Crystal record: MgCd3Hf4N8 (C2)

MgCd3Hf4N8 was derived from ZnHfN2 (I-42d) by replacing 25% of the Zn by Mg in an ordered pattern, then replacing Zn by Cd.

Structure relaxed by HSE06 in the program VASP. Also run on that structure: revTPSS (VASP). Relaxed separately: r2SCAN (VASP) and the machine-learned potential MACE-MPA-0.

Computing times, on virtual CPUs of a shared Intel Xeon server
Method | k-points | One run
HSE06 (VASP) | 3×3×3 | 19 min on 16 CPUs
r2SCAN (VASP) | 6×6×5 | 3.6 min on 16 CPUs
revTPSS (VASP) | 6×6×5 | 11 min on 8 CPUs
TM (VASP) | 6×6×5 | 21 min on 8 CPUs
RS-DDH (VASP) | 3×3×2 | 7 min on 16 CPUs
MACE-MPA-0 | n/a | under 1 s on 1 CPU
One run is the wall time to compute the 16-atom cell from scratch, at fixed geometry with those k-points, plus any analysis of its bands, orbitals and charges, which differs between methods. One run of RS-DDH (VASP) leaves out the run for its permittivity. Semilocal runs correct the energies, forces and stresses of HSE06 (VASP) for a coarse k-mesh, and a single run's time leaves them out.

The HSE06 k-mesh is coarse, which can put its gap about 0.05 eV off.

data_MgCd3Hf4N8
_symmetry_space_group_name_H-M 'C2'
_symmetry_Int_Tables_number 5
_cell_length_a 7.026
_cell_length_b 9.789
_cell_length_c 7.027
_cell_angle_alpha 90
_cell_angle_beta 90.01
_cell_angle_gamma 90
loop_
_atom_site_label
_atom_site_fract_x
_atom_site_fract_y
_atom_site_fract_z
N1 0.0217 0.6178 0.2427
N2 0.0195 0.126 0.7291
N3 0.2703 0.8732 0.0188
N4 0.258 0.3829 0.5224
Mg1 0 0.4995 0.5
Cd1 0 0.0006 0
Cd2 0.2534 0.25 0.2552
Hf1 0 0.5 0
Hf2 0 0.9999 0.5
Hf3 0.2509 0.2501 0.7476

Hf has 4 N at 2.03 to 2.06 Å; Mg has 4 N at 2.15 Å; Cd has 4 N at 2.27 to 2.29 Å.

Property | HSE06 | r2SCAN | MACE-MPA-0 | revTPSS
Band gap (eV) | 2.77 | 2.08 | n/a | 1.57
Formation energy (eV/atom) | −0.992 | −1.134 | −0.949 | n/a
Volume per atom (Å³) | 15.10 | 15.13 | 15.45 | n/a
Bulk modulus (GPa) | n/a | n/a | 120 | n/a
Harmonic-mean electron mass (m_e) | n/a | 0.477 | n/a | 0.450
Harmonic-mean hole mass (m_e) | n/a | 1.52 | n/a | 1.45

In HSE06 the gap is indirect.

At 0 K, MACE-MPA-0 finds no imaginary vibration in a supercell of 64 atoms.